Crystal record: CsScS2 (C2/c)

This crystal was modelled from CsGaS2 (C2/c) by replacing Ga by Sc.

How was it computed?
Our DFT code relaxed the cell in r2SCAN, with our DFT code's soft PAW datasets, plane waves to 500 eV, Gaussian smearing of 0.02 eV. That geometry also served for G0W0@HSE06 (VASP). A copy was also relaxed with PBEsol (our DFT code).

Computing times, on virtual CPUs of a shared Intel Xeon server
Method | k-points | One run
r2SCAN (our DFT code) | 5×5×5 | 1.7 min on 1 CPU
PBEsol (our DFT code) | 5×5×5 | 81 s on 1 CPU
r2SCAN+SOC (our DFT code) | 5×5×5 | 80 s on 2 CPUs
TASK (VASP) | 5×5×5 | not given
HSE06 (VASP) | 3×3×3 | not given
DD-r2SCANH+SOC (our DFT code) | 3×3×3 | 4.4 min on 4 CPUs
G0W0@HSE06 (VASP) | 2×2×3 | not given
evGW@r2SCAN (VASP) | 2×2×3 | not given
One run is the wall time to compute the 8-atom cell from scratch, at fixed geometry with those k-points, plus any analysis of its bands, orbitals and charges, which differs between methods. One run of DD-r2SCANH+SOC (our DFT code) leaves out the run for its permittivity.

The cell's proportions changed by 23% as it relaxed. The G0W0@HSE06 gap is rough, as its basis and k-mesh aren't fully converged. The formation energy's elemental references include the S8 molecule.

Where are the atoms?
The crystal is monoclinic (C2/c). Its primitive cell in POSCAR format:
CsScS2
1.0
4.2321 -5.9385 -0.1442
4.2321 5.9385 -0.1442
-2.8315 0 5.8522
S Sc Cs
4 2 2
Direct
0.7823 0.5812 0.6312
0.2177 0.4188 0.3688
0.4188 0.2177 0.8688
0.5812 0.7823 0.1312
0.4855 0.5145 0.75
0.5145 0.4855 0.25
0.8586 0.1414 0.75
0.1414 0.8586 0.25

What is known of its stability?
At 0 K, r2SCAN finds a vibration that is very soft or unstable.

What does the calculation predict?
Method | Band gap (eV) | Formation energy (eV/atom) | Volume per atom (Å³) | Mean static permittivity
r2SCAN | 2.82 | −1.890 | 36.16 | 7.6
G0W0@HSE06 | 4.87 | n/a | n/a | n/a
PBEsol | 2.39 | −1.637 | 34.71 | 7.9

In r2SCAN the gap is indirect; the valence edge is mainly S p; the conduction edge is mainly Sc d. evGW@r2SCAN tends to overestimate gaps. The self-consistent evGW@r2SCAN in the program VASP gives a band gap of 5.61 eV. The machine-learned potential MACE-MPA-0 has no result, as it relaxes the crystal to another structure.